Relaxed structures: NbWTe4

One point defect at a time was put into NbWTe4: Te vacancy (next to 3 Nb); O interstitial. The perfect cell has 24 atoms. Its lattice was held, and the atoms relaxed.

A neutral O interstitial in NbWTe4 (P-6m2), 24-atom cell, relaxed in rev-vdW-DF2 (VASP):
{"group": "P3m1", "cell": {"a": 7.203, "c": 13.896}, "sites": [["Nb", "1b", "1/3", "2/3", 0.0124], ["Nb", "3d", 0.3144, 0.1572, 0.0092], ["O", "1b", "1/3", "2/3", 0.8643], ["Te", "1a", 0, 0, 0.1505], ["Te", "1a", 0, 0, 0.8668], ["Te", "1b", "1/3", "2/3", 0.374], ["Te", "1b", "1/3", "2/3", 0.6318], ["Te", "3d", 0.3331, 0.1665, 0.6322], ["Te", "3d", 0.334, 0.167, 0.3744], ["Te", "3d", 0.5001, 0.0003, 0.1417], ["Te", "3d", 0.5167, 0.0335, 0.8717], ["W", "1a", 0, 0, 0.5031], ["W", "3d", 0.0002, 0.5001, 0.5032]]}
